Relaxed structures: Al4PAs3

In Al4PAs3, every Al atom was replaced by Ga or In. Each began in the structure of Al4PAs3, and the atoms and the lattice relaxed within its symmetry.

Ga4PAs3 (Amm2), held on the lattice of Al4PAs3, relaxed in PBEsol:
{"group": "Amm2", "cell": {"a": 3.978, "b": 7.952, "c": 11.236}, "sites": [["As", "2b", 0.5, 0, 0.6252], ["As", "4d", 0, 0.2497, 0.875], ["Ga", "2a", 0, 0, 0.0047], ["Ga", "2a", 0, 0, 0.4997], ["Ga", "4e", 0.5, 0.2449, 0.2478], ["P", "2b", 0.5, 0, 0.1249]]}
